Relaxed structures: HfNb2VC4

One point defect at a time was put into HfNb2VC4: Hf vacancy; Nb-on-Hf antisite. The perfect cell has 32 atoms. Its lattice was held, and the atoms relaxed.

A neutral Hf vacancy in HfNb2VC4 (I4/mmm), 32-atom cell, relaxed in r2SCAN:
{"group": "I4/mmm", "cell": {"a": 6.315, "c": 17.71}, "sites": [["C", "4e", 0, 0, 0.1284], ["C", "4e", 0, 0, 0.3723], ["C", "8f", 0.25, 0.25, 0.25], ["C", "8g", 0, 0.5, 0.1215], ["C", "8h", 0.2492, 0.2492, 0.5], ["Hf", "2b", 0, 0, 0.5], ["Hf", "4d", 0, 0.5, 0.25], ["Nb", "16m", 0.2436, 0.2436, 0.1206], ["V", "4c", 0, 0.5, 0], ["V", "4e", 0, 0, 0.2564]]}

A neutral Hf vacancy in HfNb2VC4 (I4/mmm), 32-atom cell, relaxed in PBEsol:
{"group": "I4/mmm", "cell": {"a": 6.269, "c": 17.589}, "sites": [["C", "4e", 0, 0, 0.1281], ["C", "4e", 0, 0, 0.3725], ["C", "8f", 0.25, 0.25, 0.25], ["C", "8g", 0, 0.5, 0.1214], ["C", "8h", 0.2491, 0.2491, 0], ["Hf", "2b", 0, 0, 0.5], ["Hf", "4d", 0, 0.5, 0.25], ["Nb", "16m", 0.2447, 0.2447, 0.1214], ["V", "4c", 0, 0.5, 0], ["V", "4e", 0, 0, 0.2556]]}

A neutral Nb-on-Hf antisite in HfNb2VC4 (I4/mmm), 32-atom cell, relaxed in r2SCAN:
{"group": "I4/mmm", "cell": {"a": 6.315, "c": 17.71}, "sites": [["C", "4e", 0, 0, 0.1259], ["C", "4e", 0, 0, 0.3721], ["C", "8f", 0.25, 0.25, 0.25], ["C", "8g", 0, 0.5, 0.1224], ["C", "8h", 0.2484, 0.2484, 0], ["Hf", "2b", 0, 0, 0.5], ["Hf", "4d", 0, 0.5, 0.25], ["Nb", "2a", 0, 0, 0], ["Nb", "16m", 0.2481, 0.2481, 0.124], ["V", "4c", 0, 0.5, 0], ["V", "4e", 0, 0, 0.2495]]}

A neutral Nb-on-Hf antisite in HfNb2VC4 (I4/mmm), 32-atom cell, relaxed in PBEsol:
{"group": "I4/mmm", "cell": {"a": 6.269, "c": 17.589}, "sites": [["C", "4e", 0, 0, 0.1262], ["C", "4e", 0, 0, 0.3718], ["C", "8f", 0.25, 0.25, 0.25], ["C", "8g", 0, 0.5, 0.122], ["C", "8h", 0.2482, 0.2482, 0], ["Hf", "2b", 0, 0, 0.5], ["Hf", "4d", 0, 0.5, 0.25], ["Nb", "2a", 0, 0, 0], ["Nb", "16m", 0.2486, 0.2486, 0.1243], ["V", "4c", 0, 0.5, 0], ["V", "4e", 0, 0, 0.2495]]}
